Computed properties of Mn3FePt4Ni5 (Cm)

This crystal was derived from Fe4Pt4Ni5 (I4/m) by replacing 75% of the Fe by Mn in an ordered pattern.

Method
We optimised the atoms and lattice with plane-wave r2SCAN, keeping the symmetry. For comparison we relaxed it with PBEsol and the machine-learned potential PET-OMat-S.

Computing times, on virtual CPUs of a shared AMD EPYC server
Method | k-points | One run
r2SCAN | 10×10×10 | 6.8 min on 12 CPUs
PBEsol | 10×10×10 | 6.8 min on 8 CPUs
PET-OMat-S | n/a | under 1 s on 1 CPU
One run is the wall time to compute the 13-atom cell from scratch, at fixed geometry with those k-points, plus any analysis of its bands, orbitals and charges, which differs between methods.

r2SCAN tends to overstate a metal's moments. The formation energy's elemental references include antiferromagnetic fcc Mn. Bulk Mn3FePt4Ni5 was computed with parallel spins. At its relaxed geometry under PBEsol, one antiparallel start ends about 35 meV per magnetic atom lower, so the moment, gap and stability given are not the ground state's.

Structure
The crystal is monoclinic (Cm). Its primitive cell in extended XYZ format, in Å:
13
Lattice="0 0 -3.7353 4.7828 -4.7561 -1.8676 -4.7785 -4.7518 1.8676" pbc="T T T"
Mn -2.673 -3.419 -1.868
Mn 2.694 -6.107 -1.868
Mn 1.352 -2.07 -3.735
Fe -1.342 -7.442 0
Ni -0.017 -9.476 0
Ni -0.36 -1.724 -1.868
Ni 0.336 -7.773 -1.868
Ni 3.04 -4.365 -3.735
Ni -3.037 -5.108 0
Pt 1.201 -3.901 -1.868
Pt -1.178 -5.633 -1.868
Pt 0.841 -5.941 -3.735
Pt -0.828 -3.594 0

Properties
Property | Method and value
Formation energy (eV/atom) | r2SCAN gives −0.313, PBEsol gives −0.134, PET-OMat-S gives −0.189
Spin moment per atom (μB) | r2SCAN gives 1.52, PBEsol gives 1.28
Volume per atom (Å³) | r2SCAN gives 13.06, PBEsol gives 12.54, PET-OMat-S gives 13.11
Bulk modulus (GPa) | PET-OMat-S gives 164

It has no band gap in r2SCAN, and the states at the Fermi level are mainly Ni d and Pt d.

Stability
At 0 K, PET-OMat-S finds no imaginary vibration in a supercell of 52 atoms.